Crystal record: PbGeAs2 (P-4m2)

This crystal was built from ZnGeAs2 (P-4m2) by replacing Zn by Pb.

How was it computed?
PBEsol: plane-wave DFT (VASP), gave the structure
HSE06: hybrid DFT (VASP), at the PBEsol geometry
PET-OMat-S: machine-learned potential, relaxed for itself
r2SCAN: meta-GGA DFT (VASP), relaxed for itself

Computing times, on virtual CPUs of a shared Intel Xeon server
Method | k-points | One run
PBEsol (VASP) | 9×9×7 | 55 s on 1 CPU
r2SCAN (VASP) | 9×9×7 | 4.1 min on 1 CPU
rMGGAC (VASP) | 9×9×7 | 3.5 min on 2 CPUs
HSE06 (VASP) | 8×8×6 | 4.9 min on 16 CPUs
PET-OMat-S | n/a | under 1 s on 1 CPU
One run is the wall time to compute the 4-atom cell from scratch, at fixed geometry with those k-points, plus any analysis of its bands, orbitals and charges, which differs between methods. HSE06 (VASP) takes its exact exchange from every second k-point along each axis.

A machine-learned potential finds that this structure, once disturbed, distorts and gains at least 102 meV per atom. The Fermi velocity is from interpolated bands, which at times puts it 10 to 20% too low. HSE06 tends to make a metal's bands too wide and its moments too large, so a GGA is often nearer to measurement. The density of states is a broadened average over interpolated bands, and can be 20% or more from the value at the Fermi level itself.

Where are the atoms?
The crystal is tetragonal (P-4m2). Its primitive cell in POSCAR format:
PbGeAs2
1.0
4.0974 0 0
0 4.0974 0
0 0 6.8942
Pb Ge As
1 1 2
Direct
0 0 0
0.5 0.5 0.5
0 0.5 0.2917
0.5 0 0.7083

What does the calculation predict?
Property | PBEsol | HSE06 | PET-OMat-S | r2SCAN
Formation energy (eV/atom) | 0.233 | n/a | 0.159 | 0.165
Volume per atom (Å³) | 28.94 | n/a | 30.02 | 29.27
Density of states at E_F (states/eV per atom) | 0.50 | 0.30 | n/a | 0.40
Highest phonon at Γ (cm⁻¹) | 227 | n/a | 227 | n/a
Mean Fermi velocity (10⁵ m/s) | 5.3 | 7.1 | n/a | 5.6

It has no band gap in PBEsol. It has none in HSE06 either. Local-orbital vdW-DF in the program SIESTA disagrees on the volume per atom, giving 33.70 Å³. The hybrid MN12-SX in the program VASP has no result, as it failed a test of convergence.

What is known of its stability?
At 0 K, PBEsol finds it unstable against strain. In PBEsol it is unstable against its elements.